Relaxed structures: HfZrSn2Se8

In HfZrSn2Se8, one Sn atom in 6 (site 1 of 2) was replaced by Sb or Pb. All runs used one cell of 36 atoms, in which the atoms and the lattice relaxed.

HfZrSn2Se8 (P3m1), relaxed in HSE06+D3(BJ) (our DFT code):
{"group": "P3m1", "cell": {"a": 3.746, "c": 23.901}, "sites": [["Hf", "1a", 0, 0, 0.9991], ["Se", "1b", "1/3", "2/3", 0.0641], ["Se", "1b", "1/3", "2/3", 0.3156], ["Se", "1b", "1/3", "2/3", 0.5667], ["Se", "1b", "1/3", "2/3", 0.816], ["Se", "1c", "2/3", "1/3", 0.1838], ["Se", "1c", "2/3", "1/3", 0.4349], ["Se", "1c", "2/3", "1/3", 0.6848], ["Se", "1c", "2/3", "1/3", 0.9341], ["Sn", "1a", 0, 0, 0.2497], ["Sn", "1a", 0, 0, 0.5009], ["Zr", "1a", 0, 0, 0.7504]]}

Sb substituting for Sn (site 1 of 2) in HfZrSn2Se8 (P3m1), 1 in 6, relaxed in r2SCAN+D3(BJ) (our DFT code):
{"group": "P31m", "cell": {"a": 6.58, "c": 24.899}, "sites": [["Hf", "1a", 0, 0, 0.0012], ["Hf", "2b", "1/3", "2/3", 0.0012], ["Sb", "1a", 0, 0, 0.4988], ["Se", "3c", 0, 0.3333, 0.0629], ["Se", "3c", 0, 0.3334, 0.8149], ["Se", "3c", 0, 0.3336, 0.3114], ["Se", "3c", 0, 0.3395, 0.5633], ["Se", "3c", 0, 0.6599, 0.4344], ["Se", "3c", 0, 0.6666, 0.6877], ["Se", "3c", 0, 0.6667, 0.9394], ["Se", "3c", 0, 0.6669, 0.186], ["Sn", "1a", 0, 0, 0.7514], ["Sn", "2b", "1/3", "2/3", 0.4988], ["Sn", "2b", "1/3", "2/3", 0.7514], ["Zr", "1a", 0, 0, 0.2488], ["Zr", "2b", "1/3", "2/3", 0.2486]]}

Sb substituting for Sn (site 1 of 2) in HfZrSn2Se8 (P3m1), 1 in 6, relaxed in rVV10 (our DFT code):
{"group": "P31m", "cell": {"a": 6.695, "c": 24.708}, "sites": [["Hf", "1a", 0, 0, 0.0007], ["Hf", "2b", "1/3", "2/3", 0.0007], ["Sb", "1a", 0, 0, 0.4998], ["Se", "3c", 0, 0.3333, 0.0637], ["Se", "3c", 0, 0.3335, 0.8163], ["Se", "3c", 0, 0.3337, 0.3129], ["Se", "3c", 0, 0.3385, 0.5671], ["Se", "3c", 0, 0.6595, 0.4331], ["Se", "3c", 0, 0.6664, 0.6842], ["Se", "3c", 0, 0.6667, 0.9376], ["Se", "3c", 0, 0.6671, 0.1851], ["Sn", "1a", 0, 0, 0.7504], ["Sn", "2b", "1/3", "2/3", 0.5002], ["Sn", "2b", "1/3", "2/3", 0.7504], ["Zr", "1a", 0, 0, 0.2491], ["Zr", "2b", "1/3", "2/3", 0.2488]]}

Sb substituting for Sn (site 1 of 2) in HfZrSn2Se8 (P3m1), 1 in 6, relaxed in r2SCAN+rVV10 (our DFT code):
{"group": "P31m", "cell": {"a": 6.582, "c": 24.931}, "sites": [["Hf", "1a", 0, 0, 0.0011], ["Hf", "2b", "1/3", "2/3", 0.0011], ["Sb", "1a", 0, 0, 0.4989], ["Se", "3c", 0, 0.3333, 0.0628], ["Se", "3c", 0, 0.3335, 0.815], ["Se", "3c", 0, 0.3336, 0.3113], ["Se", "3c", 0, 0.3395, 0.5634], ["Se", "3c", 0, 0.6598, 0.4345], ["Se", "3c", 0, 0.6666, 0.6878], ["Se", "3c", 0, 0.6667, 0.9394], ["Se", "3c", 0, 0.6669, 0.1859], ["Sn", "1a", 0, 0, 0.7514], ["Sn", "2b", "1/3", "2/3", 0.499], ["Sn", "2b", "1/3", "2/3", 0.7514], ["Zr", "1a", 0, 0, 0.2487], ["Zr", "2b", "1/3", "2/3", 0.2485]]}

Sb substituting for Sn (site 1 of 2) in HfZrSn2Se8 (P3m1), 1 in 6, relaxed in HSE06+D3(BJ) (VASP):
{"group": "P31m", "cell": {"a": 6.478, "c": 23.918}, "sites": [["Hf", "1a", 0, 0, 0.001], ["Hf", "2b", "1/3", "2/3", 0.001], ["Sb", "1a", 0, 0, 0.4986], ["Se", "3c", 0, 0.3333, 0.0654], ["Se", "3c", 0, 0.3335, 0.8169], ["Se", "3c", 0, 0.3337, 0.3146], ["Se", "3c", 0, 0.3379, 0.5658], ["Se", "3c", 0, 0.6598, 0.4324], ["Se", "3c", 0, 0.6665, 0.685], ["Se", "3c", 0, 0.6667, 0.9364], ["Se", "3c", 0, 0.6671, 0.1834], ["Sn", "1a", 0, 0, 0.7511], ["Sn", "2b", "1/3", "2/3", 0.4993], ["Sn", "2b", "1/3", "2/3", 0.751], ["Zr", "1a", 0, 0, 0.2491], ["Zr", "2b", "1/3", "2/3", 0.2488]]}

Pb substituting for Sn (site 1 of 2) in HfZrSn2Se8 (P3m1), 1 in 6, relaxed in r2SCAN+D3(BJ) (our DFT code):
{"group": "P31m", "cell": {"a": 6.593, "c": 24.841}, "sites": [["Hf", "1a", 0, 0, 0.001], ["Hf", "2b", "1/3", "2/3", 0.001], ["Pb", "1a", 0, 0, 0.4993], ["Se", "3c", 0, 0.3332, 0.3116], ["Se", "3c", 0, 0.3334, 0.0627], ["Se", "3c", 0, 0.3337, 0.8145], ["Se", "3c", 0, 0.3447, 0.5643], ["Se", "3c", 0, 0.6557, 0.4341], ["Se", "3c", 0, 0.6666, 0.1862], ["Se", "3c", 0, 0.6667, 0.9393], ["Se", "3c", 0, 0.6671, 0.6873], ["Sn", "1a", 0, 0, 0.7511], ["Sn", "2b", "1/3", "2/3", 0.4991], ["Sn", "2b", "1/3", "2/3", 0.7508], ["Zr", "1a", 0, 0, 0.2489], ["Zr", "2b", "1/3", "2/3", 0.2489]]}

Pb substituting for Sn (site 1 of 2) in HfZrSn2Se8 (P3m1), 1 in 6, relaxed in rVV10 (our DFT code):
{"group": "P31m", "cell": {"a": 6.714, "c": 24.605}, "sites": [["Hf", "1a", 0, 0, 0.0005], ["Hf", "2b", "1/3", "2/3", 0.0004], ["Pb", "1a", 0, 0, 0.5007], ["Se", "3c", 0, 0.3332, 0.3134], ["Se", "3c", 0, 0.3334, 0.0635], ["Se", "3c", 0, 0.3342, 0.8157], ["Se", "3c", 0, 0.3458, 0.5684], ["Se", "3c", 0, 0.6549, 0.4329], ["Se", "3c", 0, 0.6666, 0.1854], ["Se", "3c", 0, 0.6667, 0.9373], ["Se", "3c", 0, 0.6676, 0.6834], ["Sn", "1a", 0, 0, 0.7501], ["Sn", "2b", "1/3", "2/3", 0.5004], ["Sn", "2b", "1/3", "2/3", 0.7495], ["Zr", "1a", 0, 0, 0.2493], ["Zr", "2b", "1/3", "2/3", 0.2493]]}

Pb substituting for Sn (site 1 of 2) in HfZrSn2Se8 (P3m1), 1 in 6, relaxed in r2SCAN+rVV10 (our DFT code):
{"group": "P31m", "cell": {"a": 6.595, "c": 24.863}, "sites": [["Hf", "1a", 0, 0, 0.001], ["Hf", "2b", "1/3", "2/3", 0.001], ["Pb", "1a", 0, 0, 0.4993], ["Se", "3c", 0, 0.3332, 0.3116], ["Se", "3c", 0, 0.3334, 0.0627], ["Se", "3c", 0, 0.3337, 0.8145], ["Se", "3c", 0, 0.3446, 0.5644], ["Se", "3c", 0, 0.6557, 0.4342], ["Se", "3c", 0, 0.6666, 0.1861], ["Se", "3c", 0, 0.6667, 0.9392], ["Se", "3c", 0, 0.6671, 0.6873], ["Sn", "1a", 0, 0, 0.7511], ["Sn", "2b", "1/3", "2/3", 0.4992], ["Sn", "2b", "1/3", "2/3", 0.7509], ["Zr", "1a", 0, 0, 0.2488], ["Zr", "2b", "1/3", "2/3", 0.2488]]}

Pb substituting for Sn (site 1 of 2) in HfZrSn2Se8 (P3m1), 1 in 6, relaxed in HSE06+D3(BJ) (our DFT code):
{"group": "P31m", "cell": {"a": 6.505, "c": 23.886}, "sites": [["Hf", "1a", 0, 0, 0.0008], ["Hf", "2b", "1/3", "2/3", 0.0008], ["Pb", "1a", 0, 0, 0.4996], ["Se", "3c", 0, 0.3332, 0.3148], ["Se", "3c", 0, 0.3334, 0.0656], ["Se", "3c", 0, 0.3339, 0.8161], ["Se", "3c", 0, 0.3438, 0.5668], ["Se", "3c", 0, 0.6568, 0.4323], ["Se", "3c", 0, 0.6666, 0.1839], ["Se", "3c", 0, 0.6667, 0.9359], ["Se", "3c", 0, 0.6673, 0.6845], ["Sn", "1a", 0, 0, 0.7506], ["Sn", "2b", "1/3", "2/3", 0.4994], ["Sn", "2b", "1/3", "2/3", 0.7502], ["Zr", "1a", 0, 0, 0.2493], ["Zr", "2b", "1/3", "2/3", 0.2493]]}
